HfPd5Al (P4/mmm)

The starting structure is a calculated one from the Alexandria database (agm005791627).

Method
Structure relaxed by r2SCAN in our DFT code. Also run on that structure: MS-PBEl (VASP). Relaxed separately: PBEsol (our DFT code) and the machine-learned potential PET-MAD-S 1.6.

Computing times, on virtual CPUs of a shared Intel Xeon server
Method | k-points | One run
r2SCAN (our DFT code) | 9×9×6 | 98 s on 1 CPU
r2SCAN (VASP) | 9×9×6 | not given
PBEsol (our DFT code) | 9×9×6 | 61 s on 1 CPU
SCAN (VASP) | 9×9×6 | not given
MS-PBEl (VASP) | 9×9×6 | not given
HSE06 (our DFT code) | 9×9×6 | 73 s on 8 CPUs
HSEsol (our DFT code) | 9×9×6 | 67 s on 8 CPUs
PET-MAD-S 1.6 | n/a | under 1 s on 1 CPU
One run is the wall time to compute the 7-atom cell from scratch, at fixed geometry with those k-points, plus any analysis of its bands, orbitals and charges, which differs between methods.

MS-PBEl is a meta-GGA “made simple”, meant for molecules on metals. The density of states is a broadened average over interpolated bands, and can be 20% or more from the value at the Fermi level itself. The k-mesh alone can make changes of about 3% in the density of states, so its trend here is hardly resolved.

Properties
Property | Method and value
Formation energy (eV/atom) | r2SCAN gives −0.821, PBEsol gives −0.802, PET-MAD-S 1.6 gives −0.775
Bulk modulus (GPa) | PBEsol gives 175, PET-MAD-S 1.6 gives 140
Density of states within 0.4 eV of E_F (states/eV per atom) | r2SCAN gives 0.19, PBEsol gives 0.22, MS-PBEl gives 0.24
Shear modulus (GPa) | PBEsol gives 74, PET-MAD-S 1.6 gives 61

Stability
At 0 K, PBEsol finds no imaginary vibration at the zone centre.

Structure
data_HfPd5Al
_symmetry_space_group_name_H-M 'P4/mmm'
_symmetry_Int_Tables_number 123
_cell_length_a 4.009
_cell_length_b 4.009
_cell_length_c 6.924
_cell_angle_alpha 90
_cell_angle_beta 90
_cell_angle_gamma 90
loop_
_atom_site_label
_atom_site_fract_x
_atom_site_fract_y
_atom_site_fract_z
Al1 0.5 0.5 0.5
Pd1 0.5 0.5 0
Pd2 0 0.5 0.284
Hf1 0 0 0